TlInBi2S4 (R-3m)

TlInBi2S4 was modelled from TlBiS2 (R-3m) by making a 1 + 1 superlattice of Tl and In (0001) planes.

Method
The geometry is from r2SCAN (our DFT code, 500 eV cutoff) under symmetry constraints. Values from the hybrid HSE06 (our DFT code), PBEsol (our DFT code) and r2SCAN+rVV10+SOC (our DFT code) follow a separate relaxation.

Computing times, on virtual CPUs of a shared AMD EPYC server
Method | k-points | One run
r2SCAN (our DFT code) | 7×7×7 | 44 s on 1 CPU
r2SCAN (VASP) | 7×7×7 | not given
PBEsol (our DFT code) | 7×7×7 | 28 s on 1 CPU
mBEEF (VASP) | 7×7×7 | not given
r2SCAN+rVV10+SOC (our DFT code) | 7×7×7 | 50 s on 2 CPUs
r2SCANh (our DFT code) | 4×4×4 | 90 s on 2 CPUs
HSE06 (our DFT code) | 4×4×4 | 59 s on 2 CPUs
One run is the wall time to compute the 8-atom cell from scratch, at fixed geometry with those k-points, plus any analysis of its bands, orbitals and charges, which differs between methods. Semilocal runs correct the energies, forces and stresses of r2SCANh (our DFT code) and HSE06 (our DFT code) for a coarse k-mesh, and a single run's time leaves them out.

The formation energy's elemental references include the S8 molecule. The HSE06 k-mesh is coarse, which can put its gap about 0.1 eV off.

Structure
The crystal is trigonal, R-3m (No. 166, hexagonal axes), with a = 4.118 Å, c = 43.765 Å. Its sites are S 6c (0, 0, 0.1176), 6c (0, 0, 0.3788); In 3a (0, 0, 0); Tl 3b (0, 0, 1/2); Bi 6c (0, 0, 0.2515). Tl has 6 S at 3.20 Å; In has 6 S at 3.10 Å; Bi has 6 S at 2.84 to 2.86 Å.

Properties
Property | Method and value
Band gap (eV) | r2SCAN gives 0.26, HSE06 gives 0.54, PBEsol gives 0.00, r2SCAN+rVV10+SOC gives 0.04
Formation energy (eV/atom) | r2SCAN gives −0.466, HSE06 gives −0.378, PBEsol gives −0.409, r2SCAN+rVV10+SOC gives −0.433
Volume per atom (Å³) | r2SCAN gives 26.78, HSE06 gives 26.88, PBEsol gives 25.52, r2SCAN+rVV10+SOC gives 25.47
Bulk modulus (GPa) | PBEsol gives 46
Harmonic-mean electron mass (m_e) | HSE06 gives 0.168
Harmonic-mean hole mass (m_e) | HSE06 gives 0.23
Shear modulus (GPa) | PBEsol gives 24
Debye temperature from elasticity (K) | PBEsol gives 209

The r2SCAN gap is so narrow that the bands may be crossed or inverted.

Stability
At 0 K, r2SCAN finds no imaginary vibration at the zone centre.